Relaxed structures: Mg4SeTe3

Films of Mg4SeTe3 with (010) faces were cut to different thicknesses. Each has the bulk's composition, and bare surfaces. Indices refer to the conventional cell of the ordered crystal (Cm). The in-plane lattice was held at the bulk's, and all atoms relaxed.

Mg4SeTe3 (Cm), relaxed in PBE (VASP):
{"group": "Cm", "cell": {"a": 16.627, "b": 4.521, "c": 7.818, "beta": 118.04}, "sites": [["Mg", "2a", 0.0025, 0.5, 0.1532], ["Mg", "2a", 0.0109, 0, 0.6911], ["Mg", "2a", 0.2416, 0.5, 0.0788], ["Mg", "2a", 0.2519, 0, 0.5835], ["Se", "2a", 0.0625, 0.5, 0.8961], ["Te", "2a", 0.062, 0, 0.3929], ["Te", "2a", 0.3099, 0, 0.9798], ["Te", "2a", 0.3187, 0.5, 0.4847]]}

The (010) surface of Mg4SeTe3 (Cm), 4.5 Å film, relaxed in PBE (VASP):
16
Lattice="14.6757 0 0 -0.0012 7.8182 0 0 0 15.2606" pbc="T T F"
Te 8.408 1.377 6.075
Te 12.187 6.445 6.177
Te 4.641 6.453 6.269
Se 1.085 1.34 6.718
Mg 10.898 0.856 7.12
Mg 7.23 6.927 7.086
Mg 3.472 0.854 7.402
Mg 14.592 7.02 7.391
Mg 7.254 3.111 7.869
Mg 10.809 4.763 7.859
Mg 3.559 4.765 8.141
Mg 14.569 3.018 8.175
Se 8.423 5.249 8.542
Te 11.98 2.544 8.992
Te 4.85 2.536 9.084
Te 1.07 5.286 9.186

The (010) surface of Mg4SeTe3 (Cm), 6.8 Å film, relaxed in PBE (VASP):
24
Lattice="14.6757 0 0 -0.0012 7.8182 0 0 0 17.5212" pbc="T T F"
Te 8.27 1.553 6.309
Te 4.676 6.298 6.278
Te 11.923 6.36 6.28
Se 0.988 1.322 6.522
Mg 3.43 0.83 6.916
Mg 10.867 0.979 6.893
Mg 14.52 6.936 6.929
Mg 7.252 6.913 6.985
Mg 0.313 2.428 8.761
Te 4.684 2.518 8.761
Te 12.095 2.631 8.761
Mg 7.581 2.748 8.761
Te 1.037 5.199 8.761
Mg 3.893 5.247 8.761
Se 8.353 5.344 8.761
Mg 11.06 5.324 8.761
Mg 7.252 6.913 10.536
Mg 3.43 0.83 10.605
Mg 10.867 0.979 10.628
Mg 14.52 6.936 10.592
Se 0.988 1.322 10.999
Te 8.27 1.553 11.212
Te 4.676 6.298 11.243
Te 11.923 6.36 11.241

The (010) surface of Mg4SeTe3 (Cm), 9.0 Å film, relaxed in PBE (VASP):
32
Lattice="14.6757 0 0 -0.0012 7.8182 0 0 0 19.7818" pbc="T T F"
Te 8.264 1.472 6.23
Te 4.656 6.37 6.228
Te 11.93 6.376 6.185
Se 0.968 1.312 6.616
Mg 10.813 0.905 7.013
Mg 3.386 0.808 7.103
Mg 14.435 6.976 7.102
Mg 7.177 6.942 7.152
Mg 7.527 2.753 8.573
Mg 3.812 5.229 8.602
Mg 11.023 5.24 8.559
Mg 0.257 2.493 8.758
Te 4.672 2.565 8.846
Te 12.068 2.602 8.817
Se 8.359 5.267 8.753
Te 1.003 5.235 8.878
Te 8.341 1.326 10.904
Te 12.009 6.475 10.936
Se 1.021 1.358 11.029
Mg 7.595 6.402 11.023
Te 4.73 6.511 10.965
Mg 3.686 1.331 11.223
Mg 11.151 1.32 11.179
Mg 0.188 6.662 11.209
Mg 14.515 3.033 12.63
Mg 7.098 3.067 12.68
Mg 10.724 4.717 12.679
Mg 3.474 4.815 12.768
Se 8.306 5.221 13.166
Te 4.593 2.467 13.597
Te 11.994 2.461 13.554
Te 0.926 5.381 13.552

The (010) surface of Mg4SeTe3 (Cm), 11.3 Å film, relaxed in PBE (VASP):
40
Lattice="14.6757 0 0 -0.0012 7.8182 0 0 0 22.0424" pbc="T T F"
Te 4.657 6.331 6.246
Te 11.869 6.36 6.222
Te 8.22 1.499 6.296
Se 0.932 1.31 6.612
Mg 3.359 0.786 7.013
Mg 10.789 0.925 6.968
Mg 14.405 6.964 7.032
Mg 7.157 6.949 7.182
Mg 3.81 5.224 8.645
Mg 10.999 5.269 8.644
Te 4.656 2.554 8.724
Te 12.065 2.636 8.725
Mg 7.508 2.762 8.665
Mg 0.241 2.464 8.792
Te 0.995 5.196 8.753
Se 8.34 5.282 8.804
Se 1.023 1.276 11.021
Mg 3.667 1.289 11.021
Te 8.309 1.379 11.021
Mg 11.113 1.361 11.021
Mg 7.573 6.443 11.021
Te 4.726 6.478 11.021
Te 11.975 6.508 11.021
Mg 0.152 6.61 11.021
Se 8.34 5.282 13.238
Mg 0.241 2.464 13.25
Te 4.656 2.554 13.318
Te 12.065 2.636 13.317
Te 0.995 5.196 13.289
Mg 7.508 2.762 13.377
Mg 3.81 5.224 13.398
Mg 10.999 5.269 13.398
Mg 7.157 6.949 14.86
Mg 3.359 0.786 15.029
Mg 14.405 6.964 15.011
Mg 10.789 0.925 15.075
Se 0.932 1.31 15.431
Te 8.22 1.499 15.747
Te 4.657 6.331 15.796
Te 11.869 6.36 15.82
